Sr4NiV2O10 (I4/mmm)

The starting structure is that of Sr4V3O10 (I4/mmm), with the V on one of its sites replaced by Ni.

VASP relaxed the atoms and the lattice in PBE+U, with PBE PAW potentials (O, V_pv, Ni_pv, Sr_sv), a 520 eV cutoff, Gaussian smearing of 0.05 eV, U = 3.25 eV on V d, U = 6.2 eV on Ni d and 6×6×6 k-points along the computed cell's own vectors. r2SCAN was run once at that geometry, with no U, from the same starting spins. The spins are collinear and spin–orbit coupling is left out, so no moment has an orbital part. An atom's moment is the part within a sphere round it, so the atoms' moments needn't add up to the cell's. In a test, such moments on V to Ni lay typically 0.2 to 0.4 μB from measured ordered moments. In a test, a search of spin orders like the one below ended with antiparallel spins for three in four known antiferromagnets, and with parallel ones for seven in eight ferromagnets.

Computing times, on virtual CPUs of a shared Intel Xeon server
Method | k-points | Work | Runs | Total CPU time
PBE+U (VASP) | 6×6×6 | 1 cell of 17 atoms, relaxed | 12 | 11 h
r2SCAN (VASP) | 6×6×6 | 1 cell of 17 atoms, fixed geometry | 1 | 93 min
A total includes any relaxation, mostly from another method's geometry, and further runs for band edges, spin states, other properties or references, whose cells and meshes can differ.

A machine-learned potential finds that the relaxed structure, once disturbed, distorts and gains about 6 meV per atom or more. In a metal, r2SCAN tends to overstate moments. The PBE+U formation energy is against the pure elements, each relaxed by the same method but with no U on V or Ni. It includes the fitted corrections of Wang et al. (2021) that the Materials Project uses: −0.687 eV for each O, −1.700 eV for each V and −2.541 eV for each Ni. In a test on known compounds, such values lay typically 0.05 eV per atom from measured enthalpies, and over 0.18 in one case of ten. It doesn't show whether the crystal is stable against other compounds.

The crystal is tetragonal (I4/mmm). Its 17-atom cell in POSCAR format:
Sr4NiV2O10
1.0
0 -3.8855 0
-3.8855 0 0
1.9428 -1.9428 -14.3096
O V Ni Sr
10 2 1 4
Direct
0.791 0.209 0.4179
0.209 0.791 0.5821
0.358 0.142 0.284
0.858 0.642 0.284
0.642 0.858 0.716
0.142 0.358 0.716
0.9231 0.0769 0.1538
0 0.5 0
0.0769 0.9231 0.8462
0.5 0 0
0.8606 0.1394 0.2787
0.1394 0.8606 0.7213
0 0 0
0.703 0.297 0.5939
0.297 0.703 0.4061
0.561 0.439 0.878
0.439 0.561 0.122

Spin moments in μB, in the same order of atoms:
PBE+U: −0.01 −0.01 −0.03 −0.03 −0.03 −0.03 −0.01 −0.08 −0.01 −0.08 0.37 0.37 1.60 0.00 0.00 0.00 0.00
r2SCAN: 0.00 0.00 −0.01 −0.01 −0.01 −0.01 0.02 −0.03 0.02 −0.03 0.27 0.27 1.34 0.00 0.00 0.00 0.00

Property | Method and value
Net spin moment of the 17-atom cell | PBE+U gives 2.00 μB, r2SCAN gives 1.85 μB
Formation energy | PBE+U gives −2.697 eV/atom
Volume | PBE+U gives 12.71 Å³ per atom

In PBE+U the state given has parallel spins, and no gap or one of under 0.1 eV. Its spins started with sizes of 3 μB on V and 1 μB on Ni. The crystal was first relaxed from a start with parallel spins, and two other patterns of signs were then tried at that geometry. The first state is the one given. The nearest other had antiparallel spins that don't cancel, with a net moment of 1.50 μB for this cell, and lay 1 meV per atom of Ni or V above it. So small a difference leaves the true order open. The relaxation kept the symmetry of the atoms and their starting spins. Any distortions of under 0.02 Å were then averaged out.